Relaxed structures: KAgCl3

The crystal structure of KAgCl3 was changed from R-3c to R3c or C2/c. The composition was held, and the atoms and the lattice relaxed within each structure's symmetry.

KAgCl3 (R-3c), started as R-3c, unstable to distortion according to a learned potential, relaxed in SCAN+rVV10 (VASP):
{"group": "R-3c", "cell": {"a": 7.107, "c": 17.107}, "sites": [["Ag", "6b", 0, 0, 0], ["Cl", "18e", 0, 0.4537, 0.25], ["K", "6a", 0, 0, 0.25]]}

KAgCl3 (R-3c), started as R-3c, unstable to distortion according to a learned potential, relaxed in vdW-DF-C09 (SIESTA):
{"group": "R-3c", "cell": {"a": 7.183, "c": 16.889}, "sites": [["Ag", "6b", 0, 0, 0], ["Cl", "18e", 0, 0.4419, 0.25], ["K", "6a", 0, 0, 0.25]]}

KAgCl3 (C2/c), relaxed in PBEsol (VASP):
{"group": "C2/c", "cell": {"a": 15.394, "b": 4.365, "c": 9.745, "beta": 122.15}, "sites": [["Ag", "4a", 0, 0, 0], ["Cl", "4e", 0, 0.05, 0.75], ["Cl", "8f", 0.1517, 0.2847, 0.6178], ["K", "4c", 0.25, 0.25, 0]]}

KAgCl3 (C2/c), relaxed in SCAN+rVV10 (VASP):
{"group": "C2/c", "cell": {"a": 15.557, "b": 4.119, "c": 9.905, "beta": 124.65}, "sites": [["Ag", "4a", 0, 0, 0], ["Cl", "4e", 0, 0.0136, 0.25], ["Cl", "8f", 0.1441, 0.3581, 0.125], ["K", "4d", 0.25, 0.25, 0.5]]}

KAgCl3 (C2/c), relaxed in vdW-DF-C09 (SIESTA) (doubtful: it relaxed to a cell whose proportions differ from the given one's by over 8%):
{"group": "C2/c", "cell": {"a": 15.475, "b": 4.037, "c": 10.2, "beta": 127.53}, "sites": [["Ag", "4a", 0, 0, 0], ["Cl", "4e", 0, 0.0302, 0.75], ["Cl", "8f", 0.1443, 0.4076, 0.1349], ["K", "4d", 0.25, 0.25, 0.5]]}
